Computed properties of LaCu4In (F-43m)

The starting structure is a calculated one from the Open Quantum Materials Database.

Our DFT code relaxed the cell in r2SCAN, with our DFT code's soft PAW datasets, plane waves to 500 eV, Gaussian smearing of 0.02 eV. A copy was also relaxed with PBEsol (our DFT code), the machine-learned potential PET-OMat-S and the hybrid HSE06 (our DFT code).

Computing times, on virtual CPUs of a shared AMD EPYC server
Method | k-points | One run
r2SCAN (our DFT code) | 6×6×6 | 27 s on 1 CPU
r2SCAN (VASP) | 6×6×6 | not given
PBEsol (our DFT code) | 6×6×6 | 16 s on 1 CPU
SCAN (VASP) | 6×6×6 | not given
TASK (GPAW) | 6×6×6 | not given
sX-LDA (VASP) | 3×3×3 | not given
HSE06 (our DFT code) | 3×3×3 | 47 s on 1 CPU
HSE06 (VASP) | 3×3×3 | not given
PET-OMat-S | n/a | under 1 s on 1 CPU
One run is the wall time to compute the 6-atom cell from scratch, at fixed geometry with those k-points, plus any analysis of its bands, orbitals and charges, which differs between methods. Semilocal runs correct the energies, forces and stresses of HSE06 (our DFT code) and HSE06 (VASP) for a coarse k-mesh, and a single run's time leaves them out.

Property | r2SCAN | PBEsol | PET-OMat-S | HSE06
Formation energy (eV/atom) | −0.225 | −0.214 | −0.222 | −0.281
Bulk modulus (GPa) | n/a | 106 | 84 | n/a
Shear modulus (GPa) | n/a | 42 | 35 | n/a

At 0 K, PBEsol finds no imaginary vibration at the zone centre.

data_LaCu4In
_symmetry_space_group_name_H-M 'F-43m'
_symmetry_Int_Tables_number 216
_cell_length_a 7.362
_cell_length_b 7.362
_cell_length_c 7.362
_cell_angle_alpha 90
_cell_angle_beta 90
_cell_angle_gamma 90
loop_
_atom_site_label
_atom_site_fract_x
_atom_site_fract_y
_atom_site_fract_z
Cu1 0.1234 0.1234 0.6234
In1 0.25 0.25 0.25
La1 0 0 0